Computed properties of AgCuHgGeTe4 (I-4)

The starting structure is a calculated one from the Open Quantum Materials Database.

How was it computed?
The DFT code relaxed the cell in r2SCAN, with the DFT code's soft PAW datasets, plane waves to 500 eV, Gaussian smearing of 0.1 eV. A copy was also relaxed with the hybrid HSE06, PBEsol and the machine-learned potential PET-OMat-S.

Computing times, on virtual CPUs of a shared AMD EPYC server
Method | k-points | One run
r2SCAN | 9×9×9 | 4.6 min on 2 CPUs
PBEsol | 9×9×9 | 5.1 min on 1 CPU
HSE06 | 9×9×9 | 2.3 min on 16 CPUs
HSEsol | 9×9×9 | 2.6 min on 16 CPUs
PET-OMat-S | n/a | under 1 s on 1 CPU
One run is the wall time to compute the 8-atom cell from scratch, at fixed geometry with those k-points, plus any analysis of its bands, orbitals and charges, which differs between methods.

Spin-orbit coupling is left out of the properties listed below, though the crystal holds Hg and Te.

Where are the atoms?
The crystal is tetragonal (I-4). Its primitive cell in POSCAR format:
AgCuHgGeTe4
1.0
-3.1617 3.1617 6.0805
3.1617 -3.1617 6.0805
3.1617 3.1617 -6.0805
Cu Ge Ag Te Hg
1 1 1 4 1
Direct
0.5 0.5 0
0.75 0.25 0.5
0 0 0
0.3977 0.8707 0.0324
0.1293 0.1617 0.527
0.8383 0.3653 0.9676
0.6347 0.6023 0.473
0.25 0.75 0.5

Cu has 4 Te at 2.56 Å; Ag has 4 Te at 2.76 Å; Hg has 4 Te at 2.87 Å.

What is known of its stability?
At 0 K, r2SCAN finds no imaginary vibration at the zone centre.

What does the calculation predict?
Band gap (eV): r2SCAN gives 0.00, HSE06 gives 0.27, PBEsol gives 0.00
Formation energy (eV/atom): r2SCAN gives −0.137, HSE06 gives −0.210, PBEsol gives −0.071, PET-OMat-S gives −0.122
Volume per atom (Å³): r2SCAN gives 30.39, HSE06 gives 30.52, PBEsol gives 29.54, PET-OMat-S gives 31.33
Bulk modulus (GPa): PET-OMat-S gives 42
Highest TO phonon at Γ (cm⁻¹): r2SCAN gives 217, PBEsol gives 215, PET-OMat-S gives 206

It has no band gap in r2SCAN.